Relaxed structures: Ba4Sb2O

A uniaxial stress strained Ba4Sb2O along [110]. Positive strain is tensile. The atoms and the rest of the lattice relaxed, so that the only stress is the imposed one.

Ba4Sb2O (I4/mmm), relaxed in r2SCAN (VASP):
{"group": "I4/mmm", "cell": {"a": 5.275, "c": 18.363}, "sites": [["Ba", "4c", 0, 0.5, 0], ["Ba", "4e", 0, 0, 0.3292], ["O", "2b", 0, 0, 0.5], ["Sb", "4e", 0, 0, 0.1376]]}

Ba4Sb2O (I4/mmm), relaxed in PBE+D3(BJ) (SIESTA):
{"group": "I4/mmm", "cell": {"a": 5.226, "c": 18.161}, "sites": [["Ba", "4c", 0, 0.5, 0], ["Ba", "4e", 0, 0, 0.3291], ["O", "2b", 0, 0, 0.5], ["Sb", "4e", 0, 0, 0.1379]]}

Ba4Sb2O (I4/mmm), -3% uniaxial strain along [110], relaxed in r2SCAN (VASP):
{"group": "Fmmm", "cell": {"a": 7.236, "b": 7.517, "c": 18.51}, "sites": [["Ba", "8e", 0.25, 0.25, 0], ["Ba", "8i", 0, 0, 0.3285], ["O", "4b", 0, 0, 0.5], ["Sb", "8i", 0, 0, 0.1378]]}

Ba4Sb2O (I4/mmm), -3% uniaxial strain along [110], relaxed in PBE (VASP):
{"group": "Fmmm", "cell": {"a": 7.25, "b": 7.529, "c": 18.572}, "sites": [["Ba", "8e", 0.25, 0.25, 0], ["Ba", "8i", 0, 0, 0.3279], ["O", "4b", 0, 0, 0.5], ["Sb", "8i", 0, 0, 0.1378]]}

Ba4Sb2O (I4/mmm), -3% uniaxial strain along [110], relaxed in PBE+D3(BJ) (SIESTA):
{"group": "Fmmm", "cell": {"a": 7.169, "b": 7.448, "c": 18.301}, "sites": [["Ba", "8e", 0.25, 0.25, 0], ["Ba", "8i", 0, 0, 0.3283], ["O", "4b", 0, 0, 0.5], ["Sb", "8i", 0, 0, 0.1381]]}

Ba4Sb2O (I4/mmm), -1.5% uniaxial strain along [110], relaxed in r2SCAN (VASP):
{"group": "Fmmm", "cell": {"a": 7.348, "b": 7.487, "c": 18.435}, "sites": [["Ba", "8e", 0.25, 0.25, 0], ["Ba", "8i", 0, 0, 0.3289], ["O", "4b", 0, 0, 0.5], ["Sb", "8i", 0, 0, 0.1377]]}

Ba4Sb2O (I4/mmm), -1.5% uniaxial strain along [110], relaxed in PBE (VASP):
{"group": "Fmmm", "cell": {"a": 7.362, "b": 7.501, "c": 18.496}, "sites": [["Ba", "8e", 0.25, 0.25, 0], ["Ba", "8i", 0, 0, 0.3283], ["O", "4b", 0, 0, 0.5], ["Sb", "8i", 0, 0, 0.1377]]}

Ba4Sb2O (I4/mmm), -1.5% uniaxial strain along [110], relaxed in PBE+D3(BJ) (SIESTA):
{"group": "Fmmm", "cell": {"a": 7.28, "b": 7.418, "c": 18.233}, "sites": [["Ba", "8e", 0.25, 0.25, 0], ["Ba", "8i", 0, 0, 0.3287], ["O", "4b", 0, 0, 0.5], ["Sb", "8i", 0, 0, 0.138]]}

Ba4Sb2O (I4/mmm), +1.5% uniaxial strain along [110], relaxed in r2SCAN (VASP):
{"group": "Fmmm", "cell": {"a": 7.435, "b": 7.572, "c": 18.289}, "sites": [["Ba", "8e", 0.25, 0.25, 0], ["Ba", "8i", 0, 0, 0.3296], ["O", "4b", 0, 0, 0.5], ["Sb", "8i", 0, 0, 0.1374]]}

Ba4Sb2O (I4/mmm), +1.5% uniaxial strain along [110], relaxed in PBE (VASP):
{"group": "Fmmm", "cell": {"a": 7.45, "b": 7.587, "c": 18.346}, "sites": [["Ba", "8e", 0.25, 0.25, 0], ["Ba", "8i", 0, 0, 0.3289], ["O", "4b", 0, 0, 0.5], ["Sb", "8i", 0, 0, 0.1374]]}

Ba4Sb2O (I4/mmm), +1.5% uniaxial strain along [110], relaxed in PBE+D3(BJ) (SIESTA):
{"group": "Fmmm", "cell": {"a": 7.365, "b": 7.502, "c": 18.1}, "sites": [["Ba", "8e", 0.25, 0.25, 0], ["Ba", "8i", 0, 0, 0.3294], ["O", "4b", 0, 0, 0.5], ["Sb", "8i", 0, 0, 0.1377]]}

Ba4Sb2O (I4/mmm), +3% uniaxial strain along [110], relaxed in r2SCAN (VASP):
{"group": "Fmmm", "cell": {"a": 7.412, "b": 7.684, "c": 18.216}, "sites": [["Ba", "8e", 0.25, 0.25, 0], ["Ba", "8i", 0, 0, 0.3299], ["O", "4b", 0, 0, 0.5], ["Sb", "8i", 0, 0, 0.1372]]}

Ba4Sb2O (I4/mmm), +3% uniaxial strain along [110], relaxed in PBE (VASP):
{"group": "Fmmm", "cell": {"a": 7.428, "b": 7.699, "c": 18.27}, "sites": [["Ba", "8e", 0.25, 0.25, 0], ["Ba", "8i", 0, 0, 0.3293], ["O", "4b", 0, 0, 0.5], ["Sb", "8i", 0, 0, 0.1372]]}

Ba4Sb2O (I4/mmm), +3% uniaxial strain along [110], relaxed in PBE+D3(BJ) (SIESTA):
{"group": "Fmmm", "cell": {"a": 7.341, "b": 7.613, "c": 18.031}, "sites": [["Ba", "8e", 0.25, 0.25, 0], ["Ba", "8i", 0, 0, 0.3297], ["O", "4b", 0, 0, 0.5], ["Sb", "8i", 0, 0, 0.1375]]}

Ba4Sb2O (I4/mmm), +3% uniaxial strain along [110], other dimensions held, relaxed in r2SCAN (VASP):
{"group": "Fmmm", "cell": {"a": 7.46, "b": 7.684, "c": 18.363}, "sites": [["Ba", "8e", 0.25, 0.25, 0], ["Ba", "8i", 0, 0, 0.3298], ["O", "4b", 0, 0, 0.5], ["Sb", "8i", 0, 0, 0.1371]]}

Ba4Sb2O (I4/mmm), +3% uniaxial strain along [110], other dimensions held, relaxed in PBE (VASP):
{"group": "Fmmm", "cell": {"a": 7.474, "b": 7.699, "c": 18.421}, "sites": [["Ba", "8e", 0.25, 0.25, 0], ["Ba", "8i", 0, 0, 0.3291], ["O", "4b", 0, 0, 0.5], ["Sb", "8i", 0, 0, 0.1371]]}

Ba4Sb2O (I4/mmm), +3% uniaxial strain along [110], other dimensions held, relaxed in PBE+D3(BJ) (SIESTA):
{"group": "Fmmm", "cell": {"a": 7.391, "b": 7.613, "c": 18.163}, "sites": [["Ba", "8e", 0.25, 0.25, 0], ["Ba", "8i", 0, 0, 0.3296], ["O", "4b", 0, 0, 0.5], ["Sb", "8i", 0, 0, 0.1373]]}
